Hexagonal In2GaScTe6 from first principles

This crystal was derived from In2GaAlS6 (P-6m2; itself made from InGaO3 by substitution) by replacing Al by Fe, then replacing S by Te, then replacing Fe by Sc.

Method
VASP relaxed the cell in PBEsol, with PBE PAW potentials (Sc_sv, Ga_d, In_d, Te), a 520 eV cutoff, Gaussian smearing of 0.1 eV. A copy was also relaxed with the machine-learned potential MACE-MPA-0.

Computing times, on virtual CPUs of a shared server
Method | k-points | Work | Runs | Total CPU time
PBEsol (VASP) | 9×9×2 | 6 cells of 10 atoms, relaxed | 43 | 3.7 h
MACE-MPA-0 | n/a | 6 cells of 10 atoms, relaxed, some with phonons and elastic constants | 125 | 0.7 min
This crystal was computed as one of a series. A total includes any relaxation, mostly from another method's geometry, and further runs for band edges, spin states, other properties or references, whose cells and meshes can differ.

A machine-learned potential finds that this structure, once disturbed, distorts and gains at least 80 meV per atom.

Structure
{"space_group": "P-6m2 (No. 187)", "abc_angstrom": [4.612, 4.612, 17.505], "angles": [90, 90, 120], "sites": [["Sc", "1c", 0.3333, 0.6667, 0], ["Te", "2h", 0.3333, 0.6667, 0.1649], ["Te", "2i", 0.6667, 0.3333, 0.3369], ["Te", "1a", 0, 0, 0], ["Te", "1b", 0, 0, 0.5], ["Ga", "1f", 0.6667, 0.3333, 0.5], ["In", "2g", 0, 0, 0.2526]]}

Sc has 5 Te at 2.66 to 2.89 Å; In has 6 Te at 3.04 to 3.07 Å; Ga has 5 Te at 2.66 to 2.85 Å.

Properties
Method | Formation energy (eV/atom) | Volume per atom (Å³)
PBEsol | −0.302 | 32.25
MACE-MPA-0 | −0.372 | 33.61

It has no band gap in PBEsol.

Stability
At 0 K, MACE-MPA-0 finds it unstable against strain.